Relaxed structures: HgMnTe2

Biaxial strain was applied to HgMnTe2 in the (001) plane. Positive strain is tensile. The atoms and the rest of the lattice relaxed, so that the only stress is the imposed one.

HgMnTe2 (P-4m2), -1.5% biaxial strain in the (001) plane, spin-polarized, relaxed in PBE (VASP):
{"group": "P-4m2", "cell": {"a": 4.501, "c": 6.547}, "sites": [["Hg", "1d", 0, 0, 0.5], ["Mn", "1b", 0.5, 0.5, 0], ["Te", "2g", 0, 0.5, 0.2286]]}

HgMnTe2 (P-4m2), -0.75% biaxial strain in the (001) plane, spin-polarized, relaxed in PBE (VASP):
{"group": "P-4m2", "cell": {"a": 4.536, "c": 6.482}, "sites": [["Hg", "1d", 0, 0, 0.5], ["Mn", "1b", 0.5, 0.5, 0], ["Te", "2g", 0, 0.5, 0.2282]]}

HgMnTe2 (P-4m2), +0.75% biaxial strain in the (001) plane, spin-polarized, relaxed in PBE (VASP):
{"group": "P-4m2", "cell": {"a": 4.604, "c": 6.349}, "sites": [["Hg", "1d", 0, 0, 0.5], ["Mn", "1b", 0.5, 0.5, 0], ["Te", "2g", 0, 0.5, 0.2273]]}

HgMnTe2 (P-4m2), +1.5% biaxial strain in the (001) plane, spin-polarized, relaxed in PBE (VASP):
{"group": "P-4m2", "cell": {"a": 4.638, "c": 6.283}, "sites": [["Hg", "1d", 0, 0, 0.5], ["Mn", "1b", 0.5, 0.5, 0], ["Te", "2g", 0, 0.5, 0.2268]]}

HgMnTe2 (P-4m2), +1.5% biaxial strain in the (001) plane, other dimensions held, spin-polarized, relaxed in PBE (VASP):
{"group": "P-4m2", "cell": {"a": 4.638, "c": 6.413}, "sites": [["Hg", "1d", 0, 0, 0.5], ["Mn", "1b", 0.5, 0.5, 0], ["Te", "2g", 0, 0.5, 0.2278]]}
